Crystal record: Cu3GaS4 (I-42m)

This crystal was modelled from Cu3AlS4 (I-42m) by replacing Al by Ga.

r2SCAN: meta-GGA DFT (our DFT code), gave the structure
HSE06: hybrid DFT (our DFT code), relaxed for itself
PBEsol: plane-wave DFT (our DFT code), relaxed for itself

Computing times, on virtual CPUs of a shared AMD EPYC server
Method | k-points | One run
r2SCAN (our DFT code) | 9×9×9 | 1.8 min on 1 CPU
PBEsol (our DFT code) | 9×9×9 | 53 s on 1 CPU
MS-B86bl (VASP) | 9×9×9 | not given
r2SCAN+D3(BJ)-ATM+SOC (our DFT code) | 9×9×9 | 1.8 min on 2 CPUs
HSE06 (our DFT code) | 7×7×7 | 65 s on 8 CPUs
PBEsol+DMFT (w2dynamics) | 8×8×8 | not given
One run is the wall time to compute the 8-atom cell from scratch, at fixed geometry with those k-points, plus any analysis of its bands, orbitals and charges, which differs between methods. DMFT's k-points and times are for primitive cells, which can have fewer atoms, and one run covers its bands and all the iterations of its loop.

The formation energy's elemental references include the S8 molecule. The resistivity is only the part that phonons cause in a perfect, ordered crystal, by the Boltzmann equation with harmonic phonons and no thermal expansion. In tests, half of 74 compounds measured 1.1 to 2 times r2SCAN's value, or 1.2 to 2.1 times PBEsol's, in part from their defects. A quarter measured more, carbides often several times as much, and a few about a third less than was computed. The mean over directions is the inverse of the mean conductivity, and is near a polycrystal's value. HSE06 tends to make a metal's bands too wide and its moments too large, so a GGA is often nearer to measurement.

data_Cu3GaS4
_symmetry_space_group_name_H-M 'I-42m'
_symmetry_Int_Tables_number 121
_cell_length_a 5.217
_cell_length_b 5.217
_cell_length_c 10.55
_cell_angle_alpha 90
_cell_angle_beta 90
_cell_angle_gamma 90
loop_
_atom_site_label
_atom_site_fract_x
_atom_site_fract_y
_atom_site_fract_z
Ga1 0 0 0.5
S1 0.2476 0.2476 0.1261
Cu1 0 0 0
Cu2 0 0.5 0.25

At 0 K, r2SCAN finds no imaginary vibration in a supercell of 64 atoms.

Method | Formation energy (eV/atom) | Volume per atom (Å³) | Resistivity from phonons at 300 K (mean over directions), in μΩ cm | Bulk modulus (GPa)
r2SCAN | −0.531 | 17.95 | 28.2 | n/a
HSE06 | −0.411 | 18.22 | n/a | 82
PBEsol | −0.443 | 17.56 | 25.4 | 92

It has no band gap in r2SCAN, and the states at the Fermi level are mainly S p and Cu d. It has none in HSE06 either. Dynamical mean-field theory (PBEsol+DMFT in w2dynamics; U = 9.4 eV and J = 0.98 eV on Cu d; a static U of 3 eV on S p) describes the paramagnet at 600 K. Such results depend on U and J, and some true Mott insulators stay metals. The paramagnet is a Fermi liquid. It has a mass enhancement of 1.0 and no large unscreened d moment.